Relaxed structures: Ta2W3

Biaxial strain was applied to Ta2W3 in the (010) plane. Positive strain is tensile. Indices refer to the conventional cell of the ordered crystal (Fmmm). On the cubic axes of the simpler crystal in which Ta and W aren't told apart, (010) is of the type {110}. The atoms and the rest of the lattice relaxed, so that the only stress is the imposed one.

Ta2W3 (Fmmm), relaxed in PBEsol (VASP):
{"group": "Fmmm", "cell": {"a": 3.188, "b": 4.554, "c": 22.52}, "sites": [["Ta", "8i", 0, 0, 0.1007], ["W", "4b", 0, 0, 0.5], ["W", "8i", 0, 0, 0.2983]]}

Ta2W3 (Fmmm), -1.2% biaxial strain in the (010) plane, relaxed in PBEsol (VASP):
{"group": "Fmmm", "cell": {"a": 3.15, "b": 4.61, "c": 22.249}, "sites": [["Ta", "8i", 0, 0, 0.1006], ["W", "4b", 0, 0, 0.5], ["W", "8i", 0, 0, 0.2984]]}

Ta2W3 (Fmmm), +1.2% biaxial strain in the (010) plane, relaxed in PBEsol (VASP):
{"group": "Fmmm", "cell": {"a": 3.226, "b": 4.493, "c": 22.79}, "sites": [["Ta", "8i", 0, 0, 0.1007], ["W", "4b", 0, 0, 0.5], ["W", "8i", 0, 0, 0.2982]]}

Ta2W3 (Fmmm), +2.4% biaxial strain in the (010) plane, relaxed in PBEsol (VASP):
{"group": "Fmmm", "cell": {"a": 3.265, "b": 4.439, "c": 23.06}, "sites": [["Ta", "8i", 0, 0, 0.1008], ["W", "4b", 0, 0, 0.5], ["W", "8i", 0, 0, 0.2982]]}

Ta2W3 (Fmmm), +2.4% biaxial strain in the (010) plane, other dimensions held, relaxed in PBEsol (VASP):
{"group": "Fmmm", "cell": {"a": 3.265, "b": 4.554, "c": 23.06}, "sites": [["Ta", "8i", 0, 0, 0.1008], ["W", "4b", 0, 0, 0.5], ["W", "8i", 0, 0, 0.298]]}
